Relaxed structures: Ti2ZnN

In Ti2ZnN, one N atom in 8 was replaced by C or P. All runs used one cell of 32 atoms, in which the atoms and the lattice relaxed.

C substituting for N in Ti2ZnN (P63/mmc), 1 in 8, relaxed in r2SCAN:
{"group": "P-3m1", "cell": {"a": 6.018, "c": 13.358}, "sites": [["C", "1a", 0, 0, 0], ["N", "1b", 0, 0, 0.5], ["N", "3e", 0, 0.5, 0], ["N", "3f", 0, 0.5, 0.5], ["Ti", "2d", "1/3", "2/3", 0.0837], ["Ti", "2d", "1/3", "2/3", 0.4164], ["Ti", "6i", 0.1665, 0.3331, 0.5842], ["Ti", "6i", 0.1675, 0.3351, 0.915], ["Zn", "2d", "1/3", "2/3", 0.7488], ["Zn", "6i", 0.1681, 0.3362, 0.2505]]}

C substituting for N in Ti2ZnN (P63/mmc), 1 in 8, relaxed in PBEsol:
{"group": "P-3m1", "cell": {"a": 5.981, "c": 13.263}, "sites": [["C", "1a", 0, 0, 0], ["N", "1b", 0, 0, 0.5], ["N", "3e", 0, 0.5, 0], ["N", "3f", 0, 0.5, 0.5], ["Ti", "2d", "1/3", "2/3", 0.0834], ["Ti", "2d", "1/3", "2/3", 0.4166], ["Ti", "6i", 0.1665, 0.3331, 0.5839], ["Ti", "6i", 0.1677, 0.3354, 0.9151], ["Zn", "2d", "1/3", "2/3", 0.7488], ["Zn", "6i", 0.168, 0.336, 0.2505]]}

C substituting for N in Ti2ZnN (P63/mmc), 1 in 8, relaxed in HSE06:
{"group": "P-3m1", "cell": {"a": 5.996, "c": 13.44}, "sites": [["C", "1a", 0, 0, 0], ["N", "1b", 0, 0, 0.5], ["N", "3e", 0, 0.5, 0], ["N", "3f", 0, 0.5, 0.5], ["Ti", "2d", "1/3", "2/3", 0.0823], ["Ti", "2d", "1/3", "2/3", 0.4179], ["Ti", "6i", 0.1665, 0.3331, 0.5826], ["Ti", "6i", 0.1675, 0.3351, 0.9165], ["Zn", "2d", "1/3", "2/3", 0.7488], ["Zn", "6i", 0.1679, 0.3358, 0.2505]]}

P substituting for N in Ti2ZnN (P63/mmc), 1 in 8, relaxed in r2SCAN:
{"group": "P-3m1", "cell": {"a": 6.101, "c": 13.383}, "sites": [["N", "1b", 0, 0, 0.5], ["N", "3e", 0, 0.5, 0], ["N", "3f", 0, 0.5, 0.5], ["P", "1a", 0, 0, 0], ["Ti", "2d", "1/3", "2/3", 0.0832], ["Ti", "2d", "1/3", "2/3", 0.4183], ["Ti", "6i", 0.166, 0.3321, 0.5834], ["Ti", "6i", 0.1801, 0.3602, 0.9089], ["Zn", "2d", "1/3", "2/3", 0.7421], ["Zn", "6i", 0.1704, 0.3408, 0.252]]}

P substituting for N in Ti2ZnN (P63/mmc), 1 in 8, relaxed in PBEsol:
{"group": "P-3m1", "cell": {"a": 6.059, "c": 13.295}, "sites": [["N", "1b", 0, 0, 0.5], ["N", "3e", 0, 0.5, 0], ["N", "3f", 0, 0.5, 0.5], ["P", "1a", 0, 0, 0], ["Ti", "2d", "1/3", "2/3", 0.083], ["Ti", "2d", "1/3", "2/3", 0.4183], ["Ti", "6i", 0.1661, 0.3322, 0.5831], ["Ti", "6i", 0.1804, 0.3609, 0.9089], ["Zn", "2d", "1/3", "2/3", 0.7419], ["Zn", "6i", 0.1696, 0.3393, 0.252]]}

P substituting for N in Ti2ZnN (P63/mmc), 1 in 8, relaxed in HSE06:
{"group": "P-3m1", "cell": {"a": 6.089, "c": 13.431}, "sites": [["N", "1b", 0, 0, 0.5], ["N", "3e", 0, 0.5, 0], ["N", "3f", 0, 0.5, 0.5], ["P", "1a", 0, 0, 0], ["Ti", "2d", "1/3", "2/3", 0.0819], ["Ti", "2d", "1/3", "2/3", 0.4195], ["Ti", "6i", 0.166, 0.332, 0.5817], ["Ti", "6i", 0.1803, 0.3607, 0.9111], ["Zn", "2d", "1/3", "2/3", 0.7422], ["Zn", "6i", 0.1686, 0.3371, 0.2517]]}
